Relaxed structures: ScNi3Ga2

Films of ScNi3Ga2 with (10-10) faces were cut to different thicknesses. Each has the bulk's composition, and bare surfaces. Indices refer to the conventional cell of the ordered crystal (P63/mmc). The in-plane lattice was held at the bulk's, and all atoms relaxed.

ScNi3Ga2 (P63/mmc), relaxed in r2SCAN+rVV10:
{"group": "P6_3/mmc", "cell": {"a": 4.037, "c": 11.274}, "sites": [["Ga", "4f", "1/3", "2/3", 0.5864], ["Ni", "2a", 0, 0, 0], ["Ni", "4f", "1/3", "2/3", 0.1294], ["Sc", "2b", 0, 0, 0.25]]}

The (10-10) surface of ScNi3Ga2 (P63/mmc), 3.5 Å film, relaxed in r2SCAN:
12
Lattice="4.048 0 0 0 11.3302 0 0 0 15.3339" pbc="T T F"
Ga 0 6.405 6.445
Ga 0 10.59 6.445
Ni 0 1.656 6.774
Ni 0 4.009 6.774
Sc 2.024 8.498 7.334
Ni 2.024 0 7.667
Ni 2.024 5.665 7.667
Sc 2.024 2.833 8
Ni 0 7.321 8.56
Ni 0 9.674 8.56
Ga 0 0.74 8.889
Ga 0 4.925 8.889

The (10-10) surface of ScNi3Ga2 (P63/mmc), 3.5 Å film, relaxed in PBEsol:
12
Lattice="4.0424 0 0 0 11.2017 0 0 0 15.3339" pbc="T T F"
Ga 0 6.366 6.443
Ga 0 10.437 6.443
Ni 0 1.626 6.75
Ni 0 3.975 6.75
Sc 2.021 8.401 7.39
Ni 2.021 0 7.667
Ni 2.021 5.601 7.667
Sc 2.021 2.8 7.944
Ni 0 7.227 8.584
Ni 0 9.576 8.584
Ga 0 0.765 8.891
Ga 0 4.836 8.891

The (10-10) surface of ScNi3Ga2 (P63/mmc), 3.5 Å film, relaxed in r2SCAN+rVV10:
12
Lattice="4.0369 0 0 0 11.2733 0 0 0 15.3339" pbc="T T F"
Ga 0 6.381 6.44
Ga 0 10.529 6.44
Ni 0 1.645 6.772
Ni 0 3.992 6.772
Sc 2.018 8.455 7.325
Ni 2.018 0 7.667
Ni 2.018 5.637 7.667
Sc 2.018 2.818 8.009
Ni 0 7.281 8.562
Ni 0 9.629 8.562
Ga 0 0.745 8.894
Ga 0 4.892 8.894

The (10-10) surface of ScNi3Ga2 (P63/mmc), 7.0 Å film, relaxed in r2SCAN:
24
Lattice="4.048 0 0 0 11.3302 0 0 0 18.8347" pbc="T T F"
Ga 0 6.408 6.508
Ga 0 10.588 6.508
Ni 0 1.622 6.653
Ni 0 4.043 6.653
Sc 2.024 8.498 7.529
Ni 2.024 0.01 7.643
Ni 2.024 5.655 7.643
Sc 2.024 2.833 7.751
Ni 0 7.19 8.748
Ni 0 9.805 8.748
Ga 0 0.961 8.924
Ga 0 4.704 8.924
Ga 2.024 6.626 9.911
Ga 2.024 10.369 9.911
Ni 2.024 1.525 10.087
Ni 2.024 4.14 10.087
Sc 0 8.498 11.083
Ni 0 5.675 11.192
Ni 0 11.32 11.192
Sc 0 2.833 11.306
Ni 2.024 7.287 12.182
Ni 2.024 9.708 12.182
Ga 2.024 0.743 12.326
Ga 2.024 4.923 12.326

The (10-10) surface of ScNi3Ga2 (P63/mmc), 7.0 Å film, relaxed in PBEsol:
24
Lattice="4.0424 0 0 0 11.2017 0 0 0 18.8347" pbc="T T F"
Ga 0 6.375 6.505
Ga 0 10.428 6.505
Ni 0 1.591 6.653
Ni 0 4.01 6.653
Sc 2.021 8.401 7.528
Ni 2.021 0.006 7.65
Ni 2.021 5.595 7.65
Sc 2.021 2.8 7.729
Ni 0 7.118 8.763
Ni 0 9.684 8.763
Ga 0 0.967 8.921
Ga 0 4.633 8.921
Ga 2.021 6.568 9.914
Ga 2.021 10.234 9.914
Ni 2.021 1.517 10.072
Ni 2.021 4.084 10.072
Sc 0 8.401 11.106
Ni 0 5.607 11.185
Ni 0 11.196 11.185
Sc 0 2.8 11.307
Ni 2.021 7.192 12.182
Ni 2.021 9.61 12.182
Ga 2.021 0.774 12.33
Ga 2.021 4.827 12.33

The (10-10) surface of ScNi3Ga2 (P63/mmc), 7.0 Å film, relaxed in r2SCAN+rVV10:
24
Lattice="4.0369 0 0 0 11.2733 0 0 0 18.8347" pbc="T T F"
Ga 0 6.39 6.508
Ga 0 10.519 6.508
Ni 0 1.608 6.655
Ni 0 4.029 6.655
Sc 2.018 8.455 7.523
Ni 2.018 0.009 7.645
Ni 2.018 5.628 7.645
Sc 2.018 2.818 7.752
Ni 0 7.153 8.753
Ni 0 9.757 8.753
Ga 0 0.959 8.924
Ga 0 4.678 8.924
Ga 2.018 6.596 9.91
Ga 2.018 10.314 9.91
Ni 2.018 1.517 10.082
Ni 2.018 4.12 10.082
Sc 0 8.455 11.083
Ni 0 5.646 11.19
Ni 0 11.264 11.19
Sc 0 2.818 11.312
Ni 2.018 7.245 12.18
Ni 2.018 9.665 12.18
Ga 2.018 0.754 12.327
Ga 2.018 4.883 12.327

The (10-10) surface of ScNi3Ga2 (P63/mmc), 10.5 Å film, relaxed in r2SCAN:
36
Lattice="4.048 0 0 0 11.3302 0 0 0 22.3355" pbc="T T F"
Ga 0 6.448 6.523
Ga 0 10.547 6.523
Ni 0 1.609 6.628
Ni 0 4.056 6.628
Sc 2.024 8.498 7.467
Ni 2.024 5.69 7.671
Ni 2.024 11.305 7.671
Sc 2.024 2.833 7.759
Ni 0 7.22 8.792
Ni 0 9.775 8.792
Ga 0 0.926 8.86
Ga 0 4.74 8.86
Ga 2.024 6.705 9.924
Ga 2.024 10.29 9.924
Ni 2.024 1.405 10.063
Ni 2.024 4.26 10.063
Sc 0 2.833 11.144
Ni 0 0 11.168
Ni 0 5.665 11.168
Sc 0 8.498 11.191
Ni 2.024 7.07 12.272
Ni 2.024 9.925 12.272
Ga 2.024 1.04 12.411
Ga 2.024 4.625 12.411
Ni 0 1.555 13.544
Ni 0 4.11 13.544
Ga 0 6.591 13.475
Ga 0 10.405 13.475
Sc 2.024 8.498 14.576
Ni 2.024 0.025 14.664
Ni 2.024 5.64 14.664
Sc 2.024 2.833 14.869
Ni 0 7.274 15.707
Ni 0 9.721 15.707
Ga 0 0.783 15.813
Ga 0 4.882 15.813

The (10-10) surface of ScNi3Ga2 (P63/mmc), 10.5 Å film, relaxed in PBEsol:
36
Lattice="4.0424 0 0 0 11.2017 0 0 0 22.3355" pbc="T T F"
Ga 0 6.409 6.517
Ga 0 10.394 6.517
Ni 0 1.583 6.632
Ni 0 4.018 6.632
Sc 2.021 8.401 7.479
Sc 2.021 2.8 7.745
Ni 2.021 5.623 7.679
Ni 2.021 11.18 7.679
Ni 0 7.141 8.799
Ni 0 9.662 8.799
Ga 0 0.933 8.867
Ga 0 4.668 8.867
Ga 2.021 6.641 9.933
Ga 2.021 10.161 9.933
Ni 2.021 1.411 10.061
Ni 2.021 4.19 10.061
Sc 0 2.8 11.148
Ni 0 0 11.168
Ni 0 5.601 11.168
Sc 0 8.401 11.188
Ni 2.021 7.012 12.275
Ni 2.021 9.791 12.275
Ga 2.021 1.04 12.403
Ga 2.021 4.561 12.403
Ni 0 1.54 13.537
Ni 0 4.061 13.537
Ga 0 6.534 13.469
Ga 0 10.269 13.469
Sc 2.021 8.401 14.59
Ni 2.021 0.022 14.656
Ni 2.021 5.579 14.656
Sc 2.021 2.8 14.856
Ni 0 7.183 15.704
Ni 0 9.619 15.704
Ga 0 0.808 15.818
Ga 0 4.793 15.818

The (10-10) surface of ScNi3Ga2 (P63/mmc), 10.5 Å film, relaxed in r2SCAN+rVV10:
36
Lattice="4.0369 0 0 0 11.2733 0 0 0 22.3355" pbc="T T F"
Ga 0 6.431 6.525
Ga 0 10.479 6.525
Ni 0 1.596 6.633
Ni 0 4.041 6.633
Sc 2.018 8.455 7.468
Ni 2.018 5.661 7.679
Ni 2.018 11.249 7.679
Sc 2.018 2.818 7.764
Ni 0 7.182 8.799
Ni 0 9.728 8.799
Ga 0 0.924 8.864
Ga 0 4.713 8.864
Ga 2.018 6.675 9.929
Ga 2.018 10.235 9.929
Ni 2.018 1.402 10.065
Ni 2.018 4.235 10.065
Sc 0 2.818 11.143
Ni 0 0 11.168
Ni 0 5.637 11.168
Sc 0 8.455 11.192
Ni 2.018 7.038 12.271
Ni 2.018 9.871 12.271
Ga 2.018 1.039 12.407
Ga 2.018 4.598 12.407
Ni 0 1.545 13.536
Ni 0 4.091 13.536
Ga 0 6.56 13.471
Ga 0 10.35 13.471
Sc 2.018 8.455 14.571
Ni 2.018 0.024 14.657
Ni 2.018 5.613 14.657
Sc 2.018 2.818 14.868
Ni 0 7.232 15.703
Ni 0 9.677 15.703
Ga 0 0.794 15.81
Ga 0 4.842 15.81
